Relaxed structures: Y3Zn

In Y3Zn, a fraction x of the Zn atoms was replaced by Ga. Every composition used one cell of 12 atoms with 3 of these sites, and the atoms and the lattice relaxed.

Y3Zn (Cmmm), relaxed in r2SCAN (our DFT code):
{"group": "Cmmm", "cell": {"a": 5.056, "b": 5.061, "c": 8.832}, "sites": [["Y", "2a", 0, 0, 0], ["Y", "4l", 0, 0.5, 0.3015], ["Zn", "2d", 0, 0, 0.5]]}

Y3Zn (Cmmm), relaxed in PBEsol (our DFT code):
{"group": "Cmmm", "cell": {"a": 4.983, "b": 4.987, "c": 8.529}, "sites": [["Y", "2a", 0, 0, 0], ["Y", "4l", 0, 0.5, 0.2956], ["Zn", "2d", 0, 0, 0.5]]}

Y3Zn (Cmmm), relaxed in SG4 (VASP):
{"group": "Cmmm", "cell": {"a": 4.995, "b": 4.999, "c": 8.57}, "sites": [["Y", "2a", 0, 0, 0], ["Y", "4l", 0, 0.5, 0.2963], ["Zn", "2d", 0, 0, 0.5]]}

Y3Zn (Cmmm), relaxed in HSE06 (our DFT code):
{"group": "Cmmm", "cell": {"a": 5.077, "b": 5.081, "c": 8.927}, "sites": [["Y", "2a", 0, 0, 0], ["Y", "4l", 0, 0.5, 0.302], ["Zn", "2d", 0, 0, 0.5]]}

Y9Zn2Ga (Cmmm), relaxed in PBEsol (our DFT code):
{"group": "Cmmm", "cell": {"a": 4.973, "b": 14.938, "c": 8.596}, "sites": [["Ga", "2d", 0, 0, 0.5], ["Y", "2a", 0, 0, 0], ["Y", "4i", 0, 0.3334, 0], ["Y", "4l", 0, 0.5, 0.2942], ["Y", "8n", 0, 0.1665, 0.2961], ["Zn", "4j", 0, 0.3323, 0.5]]}

Y9Zn2Ga (Cmmm), relaxed in SG4 (VASP):
{"group": "Cmmm", "cell": {"a": 4.985, "b": 14.972, "c": 8.64}, "sites": [["Ga", "2d", 0, 0, 0.5], ["Y", "2a", 0, 0, 0], ["Y", "4i", 0, 0.3334, 0], ["Y", "4l", 0, 0.5, 0.2953], ["Y", "8n", 0, 0.1664, 0.2968], ["Zn", "4j", 0, 0.3321, 0.5]]}

Y9Zn2Ga (Cmmm), relaxed in HSE06 (our DFT code):
{"group": "Cmmm", "cell": {"a": 5.063, "b": 15.216, "c": 8.946}, "sites": [["Ga", "2d", 0, 0, 0.5], ["Y", "2a", 0, 0, 0], ["Y", "4i", 0, 0.3336, 0], ["Y", "4l", 0, 0.5, 0.3016], ["Y", "8n", 0, 0.1661, 0.3015], ["Zn", "4j", 0, 0.3301, 0.5]]}

Y3Ga (Cmmm), relaxed in r2SCAN (our DFT code):
{"group": "Cmmm", "cell": {"a": 4.986, "b": 4.997, "c": 9.111}, "sites": [["Ga", "2d", 0, 0, 0.5], ["Y", "2a", 0, 0, 0], ["Y", "4l", 0, 0.5, 0.2995]]}

Y3Ga (Cmmm), relaxed in PBEsol (our DFT code):
{"group": "Cmmm", "cell": {"a": 4.928, "b": 4.932, "c": 8.796}, "sites": [["Ga", "2d", 0, 0, 0.5], ["Y", "2a", 0, 0, 0], ["Y", "4l", 0, 0.5, 0.2938]]}

Y3Ga (Cmmm), relaxed in SG4 (VASP):
{"group": "Cmmm", "cell": {"a": 4.94, "b": 4.945, "c": 8.827}, "sites": [["Ga", "2d", 0, 0, 0.5], ["Y", "2a", 0, 0, 0], ["Y", "4l", 0, 0.5, 0.2947]]}

Y3Ga (Cmmm), relaxed in HSE06 (our DFT code):
{"group": "Cmmm", "cell": {"a": 4.99, "b": 5.003, "c": 9.146}, "sites": [["Ga", "2d", 0, 0, 0.5], ["Y", "2a", 0, 0, 0], ["Y", "4l", 0, 0.5, 0.2997]]}
